TaNb3As2P2 (Pmm2)

The starting structure is that of NbP (I4_1md), with 1/2 of the P replaced by As and 1/4 of the Nb replaced by Ta in one ordered arrangement.

We optimised the atoms and lattice with plane-wave PBEsol in VASP, keeping the symmetry. For comparison we relaxed it with the machine-learned potential SevenNet-l3i5.

Computing times, on virtual CPUs of a shared server
Method | k-points | One run
PBEsol (VASP) | 8×8×3 | not given
MS2 (GPAW) | 8×8×3 | 4 min on 8 CPUs
HSE06 (VASP) | 5×5×2 | not given
SevenNet-l3i5 | n/a | under 1 s on 1 CPU
One run is the wall time to compute the 8-atom cell from scratch, at fixed geometry with those k-points, plus any analysis of its bands, orbitals and charges, which differs between methods.

The formation energy's elemental references include orthorhombic P.

Property | PBEsol | SevenNet-l3i5
Formation energy (eV/atom) | −0.888 | −0.798
Volume per atom (Å³) | 16.33 | 17.04
Bulk modulus (GPa) | n/a | 185

It has no band gap in PBEsol.

At 0 K, SevenNet-l3i5 finds no imaginary vibration in a supercell of 32 atoms.

data_TaNb3As2P2
_symmetry_space_group_name_H-M 'Pmm2'
_symmetry_Int_Tables_number 25
_cell_length_a 3.372
_cell_length_b 3.377
_cell_length_c 11.47
_cell_angle_alpha 90
_cell_angle_beta 90
_cell_angle_gamma 90
loop_
_atom_site_label
_atom_site_fract_x
_atom_site_fract_y
_atom_site_fract_z
P1 0 0 0.914
P2 0 0.5 0.6712
As1 0.5 0.5 0.4213
As2 0.5 0 0.1638
Nb1 0 0 0.5086
Nb2 0.5 0 0.75
Nb3 0 0.5 0.2495
Ta1 0.5 0.5 0.9911

Ta has 2 As at 2.60 and 4 P at 2.54 Å.